SnHf3Se2Te6 (P3m1)

This crystal was derived from WMo3Se2Te6 (P3m1; itself made from MoTe2 by substitution) by replacing Mo by Hf, then replacing W by Sn.

Structure relaxed by rev-vdW-DF2 in the program Quantum ESPRESSO. Also run on that structure: r2SCAN+rVV10 (VASP).

Computing times, on virtual CPUs of a shared server
Method | k-points | One run
rev-vdW-DF2 (Quantum ESPRESSO) | 10×10×1 | 4.3 min on 8 CPUs
r2SCAN+rVV10 (VASP) | 10×10×1 | not given
HSEsol (VASP) | 5×5×1 | not given
One run is the wall time to compute the 12-atom cell from scratch, at fixed geometry with those k-points, plus any analysis of its bands, orbitals and charges, which differs between methods.

A machine-learned potential finds that this structure, once disturbed, distorts and gains at least 40 meV per atom. The density of states is a broadened average over interpolated bands, and can be 20% or more from the value at the Fermi level itself.

Formation energy (eV/atom): rev-vdW-DF2 gives −0.573
Volume per atom (Å³): rev-vdW-DF2 gives 29.07
Density of states within 0.4 eV of E_F (states/eV per atom): rev-vdW-DF2 gives 0.50, r2SCAN+rVV10 gives 0.37

It has no band gap in rev-vdW-DF2, and the states at the Fermi level are mainly Te p and Hf d.

Trigonal, P3m1 (No. 156), with a = 3.856 Å, c = 27.100 Å
Se 1b (1/3, 2/3, 0.7000), 1a (0, 0, 0.8050)
Hf 1b (1/3, 2/3, 0.8615), 1b (1/3, 2/3, 0.3792), 1a (0, 0, 0.1219)
Te 1a (0, 0, 0.9321), 1b (1/3, 2/3, 0.5594), 1b (1/3, 2/3, 0.1902), 1a (0, 0, 0.4473), 1a (0, 0, 0.3111), 1b (1/3, 2/3, 0.0538)
Sn 1a (0, 0, 0.6383)